Relaxed structures: In4Ga2P5As

In In4Ga2P5As, one P atom in 15 (site 2 of 5) was replaced by S, Ge or Se. All runs used one cell of 36 atoms, in which the atoms and the lattice relaxed.

In4Ga2P5As (Cm), relaxed in GAM (VASP):
{"group": "Cm", "cell": {"a": 13.685, "b": 4.128, "c": 11.751, "beta": 115.18}, "sites": [["As", "2a", 0.4961, 0, 0.8761], ["Ga", "2a", 0.1687, 0.5, 0.3301], ["Ga", "2a", 0.3334, 0, 0.1735], ["In", "2a", 0.0017, 0, 0.0178], ["In", "2a", 0.1731, 0.5, 0.838], ["In", "2a", 0.3261, 0, 0.6534], ["In", "2a", 0.4989, 0.5, 0.4891], ["P", "2a", 0.0031, 0.5, 0.3606], ["P", "2a", 0.1638, 0, 0.7046], ["P", "2a", 0.1772, 0, 0.2218], ["P", "2a", 0.3259, 0.5, 0.5253], ["P", "2a", 0.332, 0.5, 0.0597]]}

In4Ga2P5As (Cm), relaxed in r2SCAN+D3(BJ) (our DFT code):
{"group": "Cm", "cell": {"a": 13.464, "b": 4.061, "c": 11.58, "beta": 115.16}, "sites": [["As", "2a", 0.4953, 0, 0.8765], ["Ga", "2a", 0.1686, 0.5, 0.3288], ["Ga", "2a", 0.3337, 0, 0.1734], ["In", "2a", 0.0018, 0, 0.0173], ["In", "2a", 0.1722, 0.5, 0.8396], ["In", "2a", 0.3273, 0, 0.6551], ["In", "2a", 0.4989, 0.5, 0.4882], ["P", "2a", 0.0037, 0.5, 0.3586], ["P", "2a", 0.1629, 0, 0.7051], ["P", "2a", 0.1784, 0, 0.2221], ["P", "2a", 0.3254, 0.5, 0.5245], ["P", "2a", 0.3318, 0.5, 0.0609]]}

In4Ga2P5As (Cm), relaxed in HSE06 (our DFT code):
{"group": "Cm", "cell": {"a": 13.536, "b": 4.083, "c": 11.63, "beta": 115.18}, "sites": [["As", "2a", 0.4957, 0, 0.8764], ["Ga", "2a", 0.1686, 0.5, 0.3292], ["Ga", "2a", 0.3336, 0, 0.1731], ["In", "2a", 0.0017, 0, 0.0167], ["In", "2a", 0.172, 0.5, 0.839], ["In", "2a", 0.3273, 0, 0.6553], ["In", "2a", 0.4989, 0.5, 0.4888], ["P", "2a", 0.0035, 0.5, 0.3596], ["P", "2a", 0.1632, 0, 0.7051], ["P", "2a", 0.1778, 0, 0.2216], ["P", "2a", 0.3257, 0.5, 0.5253], ["P", "2a", 0.332, 0.5, 0.06]]}

S substituting for P (site 2 of 5) in In4Ga2P5As (Cm), 1 in 15, relaxed in r2SCAN (our DFT code):
36
Lattice="-6.752 -6.1992 -0.0036 6.752 -6.1992 0.0036 -4.9049 0 10.4699" pbc="T T T"
In -0.065 -8.264 0.183
In -6.818 -6.199 0.19
In -0.065 -4.135 0.183
P -2.575 -8.269 0.653
P 4.175 -6.199 0.657
P -2.575 -4.13 0.653
Ga 3.653 -8.263 1.795
Ga -3.093 -6.199 1.793
Ga 3.653 -4.136 1.795
P 1.317 -8.269 2.348
P -5.433 -6.199 2.338
P 1.317 -4.129 2.348
Ga 0.644 -6.199 3.348
Ga -6.085 -8.256 3.412
Ga -6.085 -4.142 3.412
P -1.724 -10.327 3.754
P -1.713 -6.199 3.767
P -1.724 -2.071 3.754
In -2.402 -8.267 5.097
In -9.074 -6.199 5.089
In -2.402 -4.132 5.097
P -4.931 -8.262 5.479
S 1.809 -6.199 5.498
P -4.931 -4.136 5.479
In -5.546 -6.199 6.844
In 1.194 -4.06 6.893
In -5.558 -2.139 6.89
P -1.269 -8.248 7.388
P -8.022 -6.199 7.4
P -1.269 -4.15 7.388
In -8.524 -8.278 8.792
In -1.797 -6.199 8.81
In -8.524 -4.12 8.792
As -4.348 -10.341 9.194
As -4.375 -6.199 9.184
As -4.348 -2.058 9.194

S substituting for P (site 2 of 5) in In4Ga2P5As (Cm), 1 in 15, relaxed in PBEsol (our DFT code):
36
Lattice="-6.7362 -6.1553 0.0039 6.7362 -6.1553 -0.0039 -4.905 0 10.4596" pbc="T T T"
In -0.064 -8.204 0.186
In -6.8 -6.155 0.201
In -0.064 -4.107 0.186
P -2.566 -8.209 0.649
P 4.17 -6.155 0.643
P -2.566 -4.102 0.649
Ga 3.641 -8.204 1.792
Ga -3.091 -6.155 1.799
Ga 3.641 -4.107 1.792
P 1.311 -8.209 2.34
P -5.423 -6.155 2.341
P 1.311 -4.102 2.34
Ga -6.08 -8.2 3.419
Ga 0.633 -6.155 3.35
Ga -6.08 -4.111 3.419
P -1.721 -10.254 3.75
P -1.721 -2.057 3.75
P -1.715 -6.155 3.763
In -2.405 -8.209 5.098
In -9.07 -6.155 5.096
In -2.405 -4.101 5.098
P -4.924 -8.204 5.476
S 1.794 -6.155 5.482
P -4.924 -4.107 5.476
In -5.543 -6.155 6.839
In 1.186 -8.273 6.882
In 1.186 -4.038 6.882
P -1.271 -8.191 7.375
P -8.007 -6.155 7.394
P -1.271 -4.12 7.375
In -8.51 -8.219 8.784
In -1.802 -6.155 8.794
In -8.51 -4.092 8.784
As -4.344 -10.266 9.185
As -4.374 -6.155 9.172
As -4.344 -2.044 9.185

S substituting for P (site 2 of 5) in In4Ga2P5As (Cm), 1 in 15, relaxed in GAM (VASP):
36
Lattice="-6.8768 -6.2256 0.0083 6.8768 -6.2256 -0.0083 -5.0141 0 10.6657" pbc="T T T"
In -0.075 -8.297 0.195
In -6.953 -6.226 0.214
In -0.075 -4.154 0.195
P -2.61 -8.303 0.643
P 4.269 -6.226 0.634
P -2.61 -4.148 0.643
Ga 3.716 -8.295 1.831
Ga -3.17 -6.226 1.841
Ga 3.716 -4.157 1.831
P 1.329 -8.3 2.367
P -5.554 -6.226 2.377
P 1.329 -4.151 2.367
Ga 0.616 -6.226 3.422
Ga -6.216 -8.299 3.512
Ga -6.216 -4.152 3.512
P -1.769 -10.368 3.84
P -1.778 -6.226 3.849
P -1.769 -2.083 3.84
In -2.466 -8.304 5.212
In -9.234 -6.226 5.212
In -2.466 -4.147 5.212
P -5.025 -8.297 5.593
S 1.83 -6.226 5.587
P -5.025 -4.154 5.593
In 1.188 -8.385 7.019
In -5.66 -6.226 6.97
In 1.188 -4.066 7.019
P -1.289 -8.292 7.511
P -8.147 -6.226 7.533
P -1.289 -4.16 7.511
In -8.689 -8.308 8.949
In -8.689 -4.143 8.949
In -1.825 -6.226 8.95
As -4.448 -6.226 9.348
As -4.432 -10.383 9.36
As -4.432 -2.068 9.36

S substituting for P (site 2 of 5) in In4Ga2P5As (Cm), 1 in 15, relaxed in r2SCAN+D3(BJ) (our DFT code):
36
Lattice="-6.7211 -6.1636 -0.0008 6.7211 -6.1636 0.0008 -4.8868 0 10.4378" pbc="T T T"
In -0.063 -8.216 0.187
In -6.785 -6.164 0.197
In -0.063 -4.111 0.187
P 4.156 -6.164 0.649
P -2.564 -8.221 0.65
P -2.564 -4.106 0.65
Ga 3.635 -8.214 1.79
Ga -3.081 -6.164 1.792
Ga 3.635 -4.113 1.79
P 1.311 -8.219 2.342
P -5.409 -6.164 2.336
P 1.311 -4.108 2.342
Ga 0.639 -6.164 3.337
Ga -6.058 -8.21 3.405
Ga -6.058 -4.117 3.405
P -1.713 -10.268 3.74
P -1.713 -2.059 3.74
P -1.704 -6.164 3.753
In -2.394 -8.22 5.082
In -9.04 -6.164 5.075
In -2.394 -4.107 5.082
P -4.912 -8.215 5.463
S 1.793 -6.164 5.474
P -4.912 -4.112 5.463
In -5.523 -6.164 6.824
In 1.19 -4.041 6.87
In -5.531 -2.122 6.869
P -1.265 -8.202 7.362
P -7.989 -6.164 7.375
P -1.265 -4.125 7.362
In -8.489 -8.229 8.764
In -1.794 -6.164 8.778
In -8.489 -4.098 8.764
As -4.333 -10.281 9.167
As -4.362 -6.164 9.157
As -4.333 -2.046 9.167

S substituting for P (site 2 of 5) in In4Ga2P5As (Cm), 1 in 15, relaxed in HSE06 (our DFT code):
36
Lattice="-6.7891 -6.1647 0.004 6.7891 -6.1647 -0.004 -4.9437 0 10.5015" pbc="T T T"
In -0.063 -8.219 0.177
In -6.856 -6.165 0.19
In -0.063 -4.11 0.177
P -2.574 -8.223 0.641
P 4.212 -6.165 0.635
P -2.574 -4.107 0.641
Ga 3.669 -8.216 1.803
Ga -3.119 -6.165 1.81
Ga 3.669 -4.114 1.803
P 1.32 -8.223 2.336
P -5.473 -6.165 2.336
P 1.32 -4.107 2.336
Ga -6.136 -8.212 3.436
Ga 0.634 -6.165 3.373
Ga -6.136 -4.117 3.436
P -1.741 -10.27 3.775
P -1.734 -6.165 3.786
P -1.741 -2.059 3.775
In -2.434 -8.221 5.126
In -9.14 -6.165 5.132
In -2.434 -4.108 5.126
P -4.964 -8.219 5.503
S 1.819 -6.165 5.514
P -4.964 -4.11 5.503
In 1.19 -8.285 6.916
In -5.583 -6.165 6.875
In 1.19 -4.044 6.916
P -1.274 -8.205 7.402
P -8.056 -6.165 7.427
P -1.274 -4.125 7.402
In -8.586 -8.232 8.82
In -1.819 -6.165 8.826
In -8.586 -4.097 8.82
As -4.371 -10.283 9.215
As -4.396 -6.165 9.206
As -4.371 -2.047 9.215

Ge substituting for P (site 2 of 5) in In4Ga2P5As (Cm), 1 in 15, relaxed in r2SCAN (our DFT code):
36
Lattice="-6.789 -6.1003 0.0227 6.789 -6.1003 -0.0227 -4.9726 0 10.6108" pbc="T T T"
In -0.068 -8.131 0.193
In -6.86 -6.1 0.219
In -0.068 -4.069 0.193
P -2.588 -8.131 0.647
P 4.204 -6.1 0.626
P -2.588 -4.07 0.647
Ga -3.138 -6.1 1.845
Ga -3.109 -10.169 1.851
Ga -3.109 -2.032 1.851
P 1.328 -8.135 2.325
P 1.328 -4.065 2.325
P -5.477 -6.1 2.37
Ga -6.12 -8.148 3.498
Ga 0.629 -6.1 3.455
Ga -6.12 -4.053 3.498
P -1.702 -10.162 3.796
P -1.755 -6.1 3.786
P -1.702 -2.039 3.796
In -2.438 -8.139 5.176
In -9.204 -6.1 5.196
In -2.438 -4.061 5.176
Ge 1.828 -6.1 5.532
P -4.974 -8.138 5.573
P -4.974 -4.062 5.573
In 1.158 -8.134 6.972
In -5.586 -6.1 6.968
In 1.158 -4.066 6.972
P -1.319 -8.152 7.484
P -8.051 -6.1 7.499
P -1.319 -4.049 7.484
In -8.646 -8.117 8.928
In -1.833 -6.1 8.898
In -8.646 -4.084 8.928
As -4.433 -10.164 9.313
As -4.41 -6.1 9.303
As -4.433 -2.037 9.313

Ge substituting for P (site 2 of 5) in In4Ga2P5As (Cm), 1 in 15, relaxed in PBEsol (our DFT code):
36
Lattice="-6.7571 -6.0804 0.0262 6.7571 -6.0804 -0.0262 -4.9548 0 10.5686" pbc="T T T"
In -0.067 -8.105 0.194
In -6.829 -6.08 0.223
In -0.067 -4.055 0.194
P -2.576 -8.103 0.647
P 4.182 -6.08 0.62
P -2.576 -4.058 0.647
Ga -3.097 -10.135 1.843
Ga -3.127 -6.08 1.838
Ga -3.097 -2.026 1.843
P 1.319 -8.107 2.317
P 1.319 -4.053 2.317
P -5.455 -6.08 2.365
Ga 0.623 -6.08 3.435
Ga -6.093 -8.122 3.484
Ga -6.093 -4.039 3.484
P -1.698 -10.128 3.783
P -1.749 -6.08 3.776
P -1.698 -2.033 3.783
In -2.43 -8.113 5.157
In -9.158 -6.08 5.176
In -2.43 -4.048 5.157
Ge 1.817 -6.08 5.512
P -4.952 -8.111 5.555
P -4.952 -4.05 5.555
In 1.151 -8.11 6.935
In -5.562 -6.08 6.935
In 1.151 -4.05 6.935
P -1.316 -8.127 7.455
P -8.019 -6.08 7.472
P -1.316 -4.034 7.455
In -8.607 -8.09 8.896
In -1.823 -6.08 8.858
In -8.607 -4.071 8.896
As -4.419 -10.13 9.276
As -4.394 -6.08 9.266
As -4.419 -2.03 9.276

Ge substituting for P (site 2 of 5) in In4Ga2P5As (Cm), 1 in 15, relaxed in GAM (VASP):
36
Lattice="-6.8955 -6.1839 0.0183 6.8955 -6.1839 -0.0183 -5.0433 0 10.7221" pbc="T T T"
In -0.08 -8.241 0.21
In -6.978 -6.184 0.236
In -0.08 -4.127 0.21
P -2.62 -8.241 0.64
P 4.281 -6.184 0.626
P -2.62 -4.127 0.64
Ga -3.158 -10.308 1.867
Ga -3.196 -6.184 1.862
Ga -3.158 -2.059 1.867
P 1.341 -8.25 2.346
P 1.341 -4.118 2.346
P -5.573 -6.184 2.388
Ga -6.22 -8.26 3.539
Ga 0.609 -6.184 3.481
Ga -6.22 -4.108 3.539
P -1.733 -10.294 3.846
P -1.809 -6.184 3.838
P -1.733 -2.073 3.846
In -2.477 -8.254 5.235
In -9.313 -6.184 5.244
In -2.477 -4.114 5.235
P -5.043 -8.245 5.632
Ge 1.876 -6.184 5.602
P -5.043 -4.123 5.632
In -5.674 -6.184 7.022
In 1.153 -8.288 7.055
In 1.153 -4.08 7.055
P -1.333 -8.265 7.562
P -8.144 -6.184 7.573
P -1.333 -4.103 7.562
In -8.752 -8.225 9.002
In -1.838 -6.184 8.985
In -8.752 -4.143 9.002
As -4.478 -10.305 9.411
As -4.457 -6.184 9.397
As -4.478 -2.062 9.411

Ge substituting for P (site 2 of 5) in In4Ga2P5As (Cm), 1 in 15, relaxed in r2SCAN+D3(BJ) (our DFT code):
36
Lattice="-6.759 -6.07 0.0223 6.759 -6.07 -0.0223 -4.9502 0 10.5615" pbc="T T T"
In -0.069 -8.091 0.195
In -6.831 -6.07 0.222
In -0.069 -4.049 0.195
P -2.578 -8.09 0.645
P 4.184 -6.07 0.624
P -2.578 -4.049 0.645
Ga -3.096 -10.119 1.843
Ga -3.126 -6.07 1.836
Ga -3.096 -2.021 1.843
P 1.323 -8.094 2.316
P 1.323 -4.046 2.316
P -5.451 -6.07 2.36
Ga 0.624 -6.07 3.436
Ga -6.092 -8.107 3.48
Ga -6.092 -4.033 3.48
P -1.692 -10.112 3.776
P -1.747 -6.07 3.766
P -1.692 -2.028 3.776
In -2.426 -8.099 5.152
In -9.162 -6.07 5.172
In -2.426 -4.041 5.152
P -4.951 -8.099 5.546
Ge 1.822 -6.07 5.503
P -4.951 -4.041 5.546
In 1.153 -8.094 6.939
In -5.559 -6.07 6.936
In 1.153 -4.046 6.939
P -1.314 -8.111 7.449
P -1.314 -4.029 7.449
P -8.014 -6.07 7.463
In -8.608 -8.076 8.888
In -1.824 -6.07 8.859
In -8.608 -4.064 8.888
As -4.415 -10.114 9.27
As -4.39 -6.07 9.261
As -4.415 -2.026 9.27

Ge substituting for P (site 2 of 5) in In4Ga2P5As (Cm), 1 in 15, relaxed in HSE06 (our DFT code):
36
Lattice="-6.8001 -6.1212 0.0213 6.8001 -6.1212 -0.0213 -4.9786 0 10.5735" pbc="T T T"
In -0.071 -8.159 0.183
In -6.874 -6.121 0.211
In -0.071 -4.084 0.183
P -2.586 -8.159 0.64
P 4.216 -6.121 0.618
P -2.586 -4.083 0.64
Ga -3.114 -10.206 1.841
Ga -3.147 -6.121 1.832
Ga -3.114 -2.036 1.841
P 1.327 -8.163 2.319
P 1.327 -4.079 2.319
P -5.49 -6.121 2.356
Ga 0.61 -6.121 3.436
Ga -6.132 -8.173 3.487
Ga -6.132 -4.069 3.487
P -1.707 -10.195 3.791
P -1.769 -6.121 3.786
P -1.707 -2.048 3.791
In -2.445 -8.171 5.165
In -9.211 -6.121 5.177
In -2.445 -4.072 5.165
Ge 1.845 -6.121 5.526
P -4.977 -8.16 5.561
P -4.977 -4.082 5.561
In 1.157 -8.175 6.94
In -5.593 -6.121 6.943
In 1.157 -4.067 6.94
P -1.315 -8.18 7.462
P -8.054 -6.121 7.476
P -1.315 -4.063 7.462
In -8.658 -8.144 8.889
In -1.832 -6.121 8.862
In -8.658 -4.098 8.889
As -4.432 -10.203 9.281
As -4.408 -6.121 9.274
As -4.432 -2.039 9.281

Se substituting for P (site 2 of 5) in In4Ga2P5As (Cm), 1 in 15, relaxed in r2SCAN (our DFT code):
36
Lattice="-6.7665 -6.2216 -0.0038 6.7665 -6.2216 0.0038 -4.9152 0 10.4885" pbc="T T T"
In -0.067 -8.292 0.182
In -6.843 -6.222 0.198
In -0.067 -4.151 0.182
P -2.582 -8.296 0.653
P 4.181 -6.222 0.659
P -2.582 -4.147 0.653
Ga 3.663 -8.293 1.79
Ga -3.112 -6.222 1.789
Ga 3.663 -4.15 1.79
P 1.321 -8.302 2.339
P -5.45 -6.222 2.342
P 1.321 -4.141 2.339
Ga 0.61 -6.222 3.29
Ga -6.091 -8.292 3.41
Ga -6.091 -4.151 3.41
P -1.715 -10.356 3.751
P -1.736 -6.222 3.764
P -1.715 -2.087 3.751
In -2.405 -8.299 5.102
In -9.014 -6.222 5.087
In -2.405 -4.144 5.102
P -4.939 -8.281 5.485
Se 1.821 -6.222 5.525
P -4.939 -4.162 5.485
In -5.589 -10.233 6.945
In -5.539 -6.222 6.861
In -5.589 -2.21 6.945
P -1.288 -8.288 7.408
P -8.017 -6.222 7.421
P -1.288 -4.155 7.408
In -8.552 -8.301 8.81
In -1.794 -6.222 8.824
In -8.552 -4.142 8.81
As -4.361 -10.378 9.23
As -4.374 -6.222 9.206
As -4.361 -2.065 9.23

Se substituting for P (site 2 of 5) in In4Ga2P5As (Cm), 1 in 15, relaxed in PBEsol (our DFT code):
36
Lattice="-6.7428 -6.1899 -0.0014 6.7428 -6.1899 0.0014 -4.9017 0 10.4518" pbc="T T T"
In -0.067 -8.249 0.182
In -6.82 -6.19 0.202
In -0.067 -4.13 0.182
P -2.571 -8.253 0.651
P 4.167 -6.19 0.654
P -2.571 -4.127 0.651
Ga 3.647 -8.251 1.783
Ga -3.104 -6.19 1.785
Ga 3.647 -4.129 1.783
P 1.315 -8.26 2.329
P -5.433 -6.19 2.336
P 1.315 -4.12 2.329
Ga 0.602 -6.19 3.28
Ga -6.076 -8.25 3.401
Ga -6.076 -4.129 3.401
P -1.711 -10.303 3.737
P -1.711 -2.077 3.737
P -1.735 -6.19 3.753
In -2.399 -8.258 5.087
In -8.989 -6.19 5.074
In -2.399 -4.122 5.087
P -4.922 -8.238 5.465
Se 1.813 -6.19 5.501
P -4.922 -4.142 5.465
In -5.523 -6.19 6.834
In -5.571 -10.183 6.919
In -5.571 -2.197 6.919
P -1.287 -8.245 7.381
P -7.989 -6.19 7.398
P -1.287 -4.135 7.381
In -8.519 -8.259 8.78
In -1.788 -6.19 8.792
In -8.519 -4.12 8.78
As -4.345 -10.325 9.198
As -4.362 -6.19 9.171
As -4.345 -2.055 9.198

Se substituting for P (site 2 of 5) in In4Ga2P5As (Cm), 1 in 15, relaxed in GAM (VASP):
36
Lattice="-6.8999 -6.2406 0.0089 6.8999 -6.2406 -0.0089 -5.0319 0 10.6999" pbc="T T T"
In -0.077 -8.317 0.194
In -6.986 -6.241 0.224
In -0.077 -4.164 0.194
P -2.62 -8.321 0.641
P 4.282 -6.241 0.633
P -2.62 -4.16 0.641
Ga 3.727 -8.314 1.833
Ga -3.192 -6.241 1.84
Ga 3.727 -4.167 1.833
P 1.332 -8.324 2.36
P -5.574 -6.241 2.382
P 1.332 -4.158 2.36
Ga 0.573 -6.241 3.367
Ga -6.232 -8.325 3.519
Ga -6.232 -4.157 3.519
P -1.76 -10.387 3.842
P -1.807 -6.241 3.849
P -1.76 -2.094 3.842
In -2.472 -8.328 5.226
In -9.184 -6.241 5.22
In -2.472 -4.153 5.226
P -5.04 -8.307 5.608
Se 1.85 -6.241 5.623
P -5.04 -4.175 5.608
In -5.659 -6.241 6.999
In -5.729 -10.25 7.097
In -5.729 -2.232 7.097
P -1.308 -8.322 7.54
P -1.308 -4.159 7.54
P -8.149 -6.241 7.564
In -8.73 -8.321 8.98
In -1.829 -6.241 8.979
In -8.73 -4.16 8.98
As -4.451 -10.407 9.408
As -4.455 -6.241 9.383
As -4.451 -2.075 9.408

Se substituting for P (site 2 of 5) in In4Ga2P5As (Cm), 1 in 15, relaxed in r2SCAN+D3(BJ) (our DFT code):
36
Lattice="-6.7347 -6.1871 -0.0057 6.7347 -6.1871 0.0057 -4.8891 0 10.4429" pbc="T T T"
In -0.067 -8.246 0.185
In -6.812 -6.187 0.199
In -0.067 -4.128 0.185
P -2.572 -8.25 0.65
P 4.159 -6.187 0.657
P -2.572 -4.124 0.65
Ga 3.645 -8.247 1.785
Ga -3.098 -6.187 1.782
Ga 3.645 -4.127 1.785
P 1.316 -8.256 2.331
P -5.423 -6.187 2.332
P 1.316 -4.118 2.331
Ga 0.608 -6.187 3.276
Ga -6.062 -8.247 3.393
Ga -6.062 -4.128 3.393
P -1.704 -10.299 3.731
P -1.725 -6.187 3.745
P -1.704 -2.075 3.731
In -2.391 -8.253 5.079
In -8.971 -6.187 5.063
In -2.391 -4.121 5.079
P -4.914 -8.236 5.458
Se 1.815 -6.187 5.499
P -4.914 -4.138 5.458
In -5.509 -6.187 6.83
In -5.558 -10.178 6.914
In -5.558 -2.197 6.914
P -1.281 -8.242 7.375
P -7.977 -6.187 7.387
P -1.281 -4.133 7.375
In -8.508 -8.256 8.771
In -1.784 -6.187 8.787
In -8.508 -4.119 8.771
As -4.338 -10.321 9.19
As -4.354 -6.187 9.166
As -4.338 -2.053 9.19

Se substituting for P (site 2 of 5) in In4Ga2P5As (Cm), 1 in 15, relaxed in HSE06 (our DFT code):
36
Lattice="-6.7866 -6.1951 -0.0066 6.7866 -6.1951 0.0066 -4.9254 0 10.5262" pbc="T T T"
In -0.066 -8.258 0.181
In -6.863 -6.195 0.193
In -0.066 -4.132 0.181
P -2.583 -8.262 0.639
P 4.2 -6.195 0.645
P -2.583 -4.128 0.639
Ga 3.673 -8.256 1.803
Ga -3.126 -6.195 1.799
Ga 3.673 -4.134 1.803
P 1.32 -8.268 2.337
P -5.475 -6.195 2.338
P 1.32 -4.122 2.337
Ga 0.607 -6.195 3.317
Ga -6.116 -8.258 3.432
Ga -6.116 -4.132 3.432
P -1.725 -10.313 3.768
P -1.747 -6.195 3.779
P -1.725 -2.078 3.768
In -2.416 -8.264 5.13
In -9.042 -6.195 5.116
In -2.416 -4.126 5.13
P -4.952 -8.249 5.509
Se 1.833 -6.195 5.546
P -4.952 -4.142 5.509
In -5.548 -6.195 6.895
In -5.6 -10.195 6.98
In -5.6 -2.195 6.98
P -1.282 -8.253 7.428
P -8.026 -6.195 7.443
P -1.282 -4.137 7.428
In -8.574 -8.266 8.835
In -8.574 -4.124 8.835
In -1.798 -6.195 8.851
As -4.376 -6.195 9.237
As -4.362 -10.333 9.26
As -4.362 -2.057 9.26
